Relaxed structures: Au5Sn

One point defect at a time was put into Au5Sn: Sn vacancy; Au-on-Sn antisite; Au vacancy (next to 10 Au and 2 Sn). The perfect cell has 24 atoms. Its lattice was held, and the atoms relaxed.

A neutral Au vacancy (next to 10 Au and 2 Sn) in Au5Sn (R32), 24-atom cell, relaxed in PBE (VASP):
23
Lattice="-5.1769 2.9889 -4.886 5.1769 2.9889 -4.886 0 -5.9778 -4.886" pbc="T T T"
Au 0.912 -1.472 -12.187
Au 0.008 0.001 -9.777
Sn 0.041 -2.935 -9.678
Au -2.589 -1.496 -9.734
Au 2.564 -1.48 -9.661
Au 0.008 2.985 -9.682
Au -1.649 -0.031 -7.369
Au 0.901 -4.466 -7.322
Au -1.693 -2.986 -7.348
Au 3.417 -3.013 -7.336
Au -4.331 -1.451 -7.316
Au 3.432 -0.027 -7.31
Au 0.852 1.413 -7.289
Au -1.718 2.976 -7.329
Au 0 -2.961 -4.997
Sn 2.521 -1.503 -4.979
Au -2.589 1.486 -4.976
Sn -0.004 -5.97 -4.886
Sn -2.577 -1.513 -4.886
Au -0.005 -0.007 -4.881
Au 2.59 1.494 -4.924
Au 0.819 -1.526 -2.471
Au -1.755 0.036 -2.456
